Crystal record: Ga2Al5As4Bi3 (R3m)

Ga2Al5As4Bi3 was modelled from Ga2Al5P4Sb3 (R3m; itself made from AlP by substitution) by replacing Sb by Bi, then replacing P by As.

How was it computed?
We optimised the atoms and lattice with plane-wave r2SCAN, keeping the symmetry. We then ran the hybrid HSE12s+SOC on the result. For comparison we relaxed it with PBEsol.

Computing times, on virtual CPUs of a shared AMD EPYC server
Method | k-points | One run
r2SCAN | 9×9×9 | 3 min on 4 CPUs
PBEsol | 9×9×9 | 3.4 min on 2 CPUs
r2SCAN+SOC | 9×9×9 | 2.9 min on 16 CPUs
HSE06 | 5×5×5 | 2.1 min on 8 CPUs
HSE12s+SOC | 5×5×5 | 5.2 min on 16 CPUs
One run is the wall time to compute the 14-atom cell from scratch, at fixed geometry with those k-points, plus any analysis of its bands, orbitals and charges, which differs between methods.

HSE12s is a refit of the screened hybrid HSE06, with more exact exchange of half the range.

Where are the atoms?
The crystal is trigonal, R3m (No. 160, hexagonal axes), with a = 4.214 Å, c = 72.630 Å. Its sites are Al 3a (0, 0, 0.7165), 3a (0, 0, 0.4273), 3a (0, 0, 0.1381), 3a (0, 0, 0.8571), 3a (0, 0, 0.2868); As 3a (0, 0, 0.6826), 3a (0, 0, 0.3933), 3a (0, 0, 0.1041), 3a (0, 0, 0.5338); Ga 3a (0, 0, 0.0058), 3a (0, 0, 0.5677); Bi 3a (0, 0, 0.8195), 3a (0, 0, 0.2491), 3a (0, 0, 0.9681).

What does the calculation predict?
Property | Method and value
Band gap (eV) | r2SCAN gives 0.00, PBEsol gives 0.00, HSE12s+SOC gives 0.22
Formation energy (eV/atom) | r2SCAN gives −0.267, PBEsol gives −0.128
Volume per atom (Å³) | r2SCAN gives 26.60, PBEsol gives 26.46
Bulk modulus (GPa) | r2SCAN gives 58, PBEsol gives 55
Shear modulus (GPa) | r2SCAN gives 34, PBEsol gives 28
Debye temperature from elasticity (K) | r2SCAN gives 278, PBEsol gives 254

It has no band gap in r2SCAN.

What is known of its stability?
At 0 K, PBEsol finds no imaginary vibration at the zone centre.